Orthorhombic Sr2Cu2CrO5 from first principles

The starting structure is that of Sr2Cu3O5 (Immm), with the Cu on one of its sites replaced by Cr.

Method
VASP relaxed the atoms and the lattice in PBE+U, with PBE PAW potentials (O, Cr_pv, Cu, Sr_sv), a 520 eV cutoff, Gaussian smearing of 0.05 eV, U = 3.7 eV on Cr d and 4×4×4 k-points along the computed cell's own vectors. r2SCAN was run once at that geometry, with no U, from the same starting spins. Its potential for Cr has the 3p shell in the core. The spins are collinear and spin–orbit coupling is left out, so no moment has an orbital part. An atom's moment is the part within a sphere round it, so the atoms' moments needn't add up to the cell's. In a test, such moments on V to Ni lay typically 0.2 to 0.4 μB from measured ordered moments. In a test, a search of spin orders like the one below ended with antiparallel spins for three in four known antiferromagnets, and with parallel ones for seven in eight ferromagnets.

Computing times, on virtual CPUs of a shared Intel Xeon server
Method | k-points | Work | Runs | Total CPU time
PBE+U (VASP) | 4×4×4 | 1 cell of 20 atoms, relaxed | 11 | 5.5 h
r2SCAN (VASP) | 4×4×4 | 1 cell of 20 atoms, fixed geometry | 1 | 4.2 h
A total includes any relaxation, mostly from another method's geometry, and further runs for band edges, spin states, other properties or references, whose cells and meshes can differ.

A machine-learned potential finds that the relaxed structure, once disturbed, distorts and gains about 7 meV per atom or more. In a metal, r2SCAN tends to overstate moments. The PBE+U formation energy is against the pure elements, each relaxed by the same method but with no U on Cr. It includes the fitted corrections of Wang et al. (2021) that the Materials Project uses: −0.687 eV for each O and −1.999 eV for each Cr. In a test on known compounds, such values lay typically 0.05 eV per atom from measured enthalpies, and over 0.18 in one case of ten. It doesn't show whether the crystal is stable against other compounds.

Results
Net spin moment of the 20-atom cell: PBE+U gives 0.00 μB, r2SCAN gives 0.00 μB
Formation energy: PBE+U gives −1.964 eV/atom
Volume: PBE+U gives 13.09 Å³ per atom

In PBE+U the state given has antiparallel spins that cancel, and no gap or one of under 0.1 eV. Its spins started with sizes of 4 μB on Cr. The cell was doubled to hold this order. The crystal was first relaxed from a start with parallel spins, and two other patterns of signs were then tried at that geometry. The lower lay 114 meV per atom of Cr below the first state, so it was relaxed in its turn and is the one given. The first had parallel spins, with a net moment of 8.12 μB for this cell. An order that wasn't tried may lie lower. The relaxation kept the symmetry of the atoms and their starting spins. Any distortions of under 0.02 Å were then averaged out.

Structure
The crystal is orthorhombic (Immm). Its 20-atom cell in POSCAR format:
Sr2Cu2CrO5
1.0
3.4356 -4.012 0
3.4356 4.012 0
1.7178 -2.006 9.4991
O Cr Cu Sr
10 2 4 4
Direct
0.8931 0 0.2139
0.1069 0 0.7861
0.75 0.25 0
0.9695 0.25 0.561
0.0305 0.75 0.439
0.3931 0.5 0.2139
0.6069 0.5 0.7861
0.25 0.75 0
0.4695 0.75 0.561
0.5305 0.25 0.439
0 0 0
0.5 0.5 0
0.2128 0 0.5743
0.7872 0 0.4257
0.7128 0.5 0.5743
0.2872 0.5 0.4257
0.6093 0 0.7814
0.3907 0 0.2186
0.1093 0.5 0.7814
0.8907 0.5 0.2186

Spin moments in μB, in the same order of atoms:
PBE+U: −0.02 −0.02 0.00 0.00 0.00 0.02 0.02 0.00 0.00 0.00 3.51 −3.51 −0.11 −0.11 0.11 0.11 0.00 0.00 0.00 0.00
r2SCAN: 0.05 0.05 0.00 0.00 0.00 −0.05 −0.05 0.00 0.00 0.00 3.42 −3.42 0.52 0.52 −0.52 −0.52 0.00 0.00 0.00 0.00